Relaxed structures: HfPd4Al3

Films of HfPd4Al3 with (11-20) faces were cut to different thicknesses. Each has the bulk's composition, and bare surfaces. Indices refer to the conventional cell of the ordered crystal (R-3m). On the cubic axes of the simpler crystal in which Al and Hf aren't told apart, (11-20) is of the type {110}. The in-plane lattice was held at the bulk's, and all atoms relaxed.

The (11-20) surface of HfPd4Al3 (R-3m), 4.4 Å film, relaxed in r2SCAN:
16
Lattice="7.685 0.0029 0 -2.5384 7.2123 0 0 0 15.1992" pbc="T T F"
Pd 6.43 0.804 6.537
Hf -1.269 3.606 6.495
Pd -1.283 6.412 6.537
Al 3.842 0.001 6.593
Al 1.292 1.876 6.574
Pd 3.855 2.651 6.57
Pd 1.291 4.564 6.57
Al 3.854 5.339 6.574
Pd 2.56 0.958 8.629
Al 5.123 1.733 8.626
Al 2.573 3.608 8.606
Al 0.023 5.482 8.626
Pd 2.586 6.258 8.629
Hf 0 0 8.705
Pd -0.014 2.805 8.662
Pd 5.161 4.41 8.662

The (11-20) surface of HfPd4Al3 (R-3m), 4.4 Å film, relaxed in PBEsol:
16
Lattice="7.6487 -0.0001 0 -2.5292 7.1862 0 0 0 15.1992" pbc="T T F"
Hf -1.265 3.593 6.479
Al 3.824 0 6.558
Pd 6.396 0.804 6.562
Al 1.286 1.857 6.558
Pd 3.826 2.653 6.584
Pd 1.293 4.534 6.584
Al 3.834 5.329 6.558
Pd -1.276 6.382 6.562
Pd 2.558 0.94 8.615
Al 5.098 1.736 8.642
Pd -0.012 2.789 8.638
Al 2.56 3.593 8.641
Pd 5.131 4.397 8.638
Al 0.021 5.45 8.642
Pd 2.562 6.246 8.615
Hf 0 0 8.72

The (11-20) surface of HfPd4Al3 (R-3m), 6.6 Å film, relaxed in r2SCAN:
24
Lattice="7.685 0.0029 0 -2.5384 7.2123 0 0 0 17.3984" pbc="T T F"
Hf -1.269 3.606 6.383
Al 1.274 1.85 6.489
Al 3.873 5.365 6.489
Al 3.842 0.001 6.605
Pd 6.343 0.854 6.567
Pd -1.196 6.362 6.567
Pd 3.802 2.694 6.666
Pd 1.344 4.521 6.666
Hf 0 0 8.699
Pd 2.515 0.998 8.699
Al 5.091 1.744 8.699
Pd -0.071 2.797 8.699
Al 2.573 3.608 8.699
Pd 5.218 4.418 8.699
Al 0.056 5.471 8.699
Pd 2.631 6.217 8.699
Pd 3.802 2.694 10.732
Pd 1.344 4.521 10.732
Al 3.842 0.001 10.794
Pd 6.343 0.854 10.831
Pd -1.196 6.362 10.831
Al 1.274 1.85 10.909
Al 3.873 5.365 10.909
Hf -1.269 3.606 11.016

The (11-20) surface of HfPd4Al3 (R-3m), 6.6 Å film, relaxed in PBEsol:
24
Lattice="7.6487 -0.0001 0 -2.5292 7.1862 0 0 0 17.3984" pbc="T T F"
Hf -1.265 3.593 6.387
Al 1.26 1.838 6.494
Al 3.86 5.349 6.494
Al 3.824 0 6.585
Pd 6.312 0.851 6.576
Pd -1.192 6.335 6.576
Pd 3.782 2.681 6.675
Pd 1.337 4.505 6.675
Hf 0 0 8.699
Pd 2.513 0.985 8.699
Al 5.074 1.737 8.699
Pd -0.072 2.787 8.699
Al 2.56 3.593 8.699
Pd 5.191 4.399 8.699
Al 0.045 5.449 8.699
Pd 2.607 6.201 8.699
Pd 3.782 2.681 10.724
Pd 1.337 4.505 10.724
Al 3.824 0 10.814
Pd 6.312 0.851 10.822
Pd -1.192 6.335 10.822
Al 1.26 1.838 10.905
Al 3.86 5.349 10.905
Hf -1.265 3.593 11.011

The (11-20) surface of HfPd4Al3 (R-3m), 8.8 Å film, relaxed in r2SCAN:
32
Lattice="7.685 0.0029 0 -2.5384 7.2123 0 0 0 19.5976" pbc="T T F"
Hf -1.269 3.606 6.391
Pd 6.331 0.853 6.527
Al 1.319 1.843 6.499
Al 3.828 5.373 6.499
Pd -1.184 6.362 6.527
Al 3.842 0.001 6.565
Pd 3.803 2.686 6.668
Pd 1.344 4.529 6.668
Hf 0 0 8.635
Al 5.129 1.759 8.651
Pd 0.014 2.782 8.686
Al 2.573 3.608 8.721
Pd 5.132 4.433 8.686
Al 0.018 5.456 8.651
Pd 2.569 0.951 8.779
Pd 2.578 6.264 8.779
Pd 3.847 2.658 10.819
Pd 1.299 4.558 10.819
Al 3.842 0.001 10.877
Pd 6.401 0.827 10.912
Al 1.287 1.85 10.946
Al 3.859 5.365 10.946
Pd -1.255 6.389 10.912
Hf -1.269 3.606 10.962
Pd 2.613 0.923 12.93
Pd 2.533 6.292 12.93
Al 2.573 3.608 13.033
Al 5.097 1.767 13.099
Pd 0.085 2.756 13.071
Pd 5.061 4.46 13.071
Al 0.049 5.449 13.099
Hf 0 0 13.207

The (11-20) surface of HfPd4Al3 (R-3m), 8.8 Å film, relaxed in PBEsol:
32
Lattice="7.6487 -0.0001 0 -2.5292 7.1862 0 0 0 19.5976" pbc="T T F"
Hf -1.265 3.593 6.396
Pd 6.303 0.85 6.545
Al 1.304 1.829 6.502
Al 3.816 5.357 6.502
Pd -1.183 6.336 6.545
Al 3.824 0 6.553
Pd 3.784 2.672 6.682
Pd 1.335 4.514 6.682
Hf 0 0 8.647
Al 5.113 1.752 8.664
Pd 0.014 2.772 8.681
Al 2.56 3.593 8.727
Pd 5.105 4.414 8.681
Al 0.007 5.434 8.664
Pd 2.56 0.945 8.78
Pd 2.56 6.241 8.78
Pd 3.824 2.648 10.818
Pd 1.295 4.538 10.818
Al 3.824 0 10.871
Pd 6.37 0.821 10.916
Al 1.271 1.841 10.934
Al 3.848 5.345 10.934
Pd -1.25 6.365 10.916
Hf -1.265 3.593 10.951
Pd 2.6 0.921 12.916
Pd 2.519 6.265 12.916
Al 2.56 3.593 13.044
Al 5.08 1.764 13.096
Pd 0.081 2.743 13.053
Pd 5.038 4.443 13.053
Al 0.039 5.423 13.096
Hf 0 0 13.201

The (11-20) surface of HfPd4Al3 (R-3m), 11.0 Å film, relaxed in r2SCAN:
40
Lattice="7.685 0.0029 0 -2.5384 7.2123 0 0 0 21.7968" pbc="T T F"
Hf -1.269 3.606 6.357
Pd 6.35 0.848 6.526
Al 1.325 1.846 6.484
Al 3.821 5.37 6.484
Pd -1.204 6.367 6.526
Al 3.842 0.001 6.574
Pd 3.803 2.675 6.658
Pd 1.343 4.54 6.658
Al 5.114 1.767 8.641
Pd 0.01 2.783 8.639
Pd 5.137 4.432 8.639
Al 0.033 5.449 8.641
Hf 0 0 8.654
Al 2.573 3.608 8.717
Pd 2.576 0.958 8.784
Pd 2.571 6.257 8.784
Al 3.842 0.001 10.898
Pd 6.233 0.858 10.898
Al 1.237 1.81 10.898
Pd 3.79 2.718 10.898
Hf -1.269 3.606 10.898
Pd 1.357 4.497 10.898
Al 3.91 5.406 10.898
Pd -1.086 6.358 10.898
Pd 2.576 0.958 13.013
Pd 2.571 6.257 13.013
Hf 0 0 13.143
Al 2.573 3.608 13.08
Al 5.114 1.767 13.155
Pd 0.01 2.783 13.158
Pd 5.137 4.432 13.158
Al 0.033 5.449 13.155
Pd 3.803 2.675 15.139
Pd 1.343 4.54 15.139
Al 3.842 0.001 15.223
Pd 6.35 0.848 15.271
Al 1.325 1.846 15.313
Al 3.821 5.37 15.313
Pd -1.204 6.367 15.271
Hf -1.269 3.606 15.44

The (11-20) surface of HfPd4Al3 (R-3m), 11.0 Å film, relaxed in PBEsol:
40
Lattice="7.6487 -0.0001 0 -2.5292 7.1862 0 0 0 21.7968" pbc="T T F"
Hf -1.265 3.593 6.366
Pd 6.32 0.846 6.545
Al 1.31 1.832 6.492
Al 3.81 5.354 6.492
Pd -1.2 6.341 6.545
Al 3.824 0 6.567
Pd 3.783 2.663 6.677
Pd 1.336 4.523 6.677
Pd 0.004 2.772 8.641
Pd 5.115 4.414 8.641
Hf 0 0 8.664
Al 5.097 1.76 8.656
Al 2.56 3.593 8.729
Al 0.023 5.426 8.656
Pd 2.564 0.953 8.789
Pd 2.555 6.233 8.789
Al 3.824 0 10.898
Pd 6.209 0.851 10.898
Al 1.219 1.802 10.898
Pd 3.769 2.703 10.898
Hf -1.265 3.593 10.898
Pd 1.351 4.483 10.898
Al 3.901 5.384 10.898
Pd -1.089 6.335 10.898
Pd 2.564 0.953 13.008
Pd 2.555 6.233 13.008
Hf 0 0 13.133
Al 5.097 1.76 13.141
Al 2.56 3.593 13.068
Al 0.023 5.426 13.141
Pd 0.004 2.772 13.156
Pd 5.115 4.414 13.156
Pd 3.783 2.663 15.12
Pd 1.336 4.523 15.12
Al 3.824 0 15.229
Pd 6.32 0.846 15.252
Al 1.31 1.832 15.305
Al 3.81 5.354 15.305
Pd -1.2 6.341 15.252
Hf -1.265 3.593 15.431
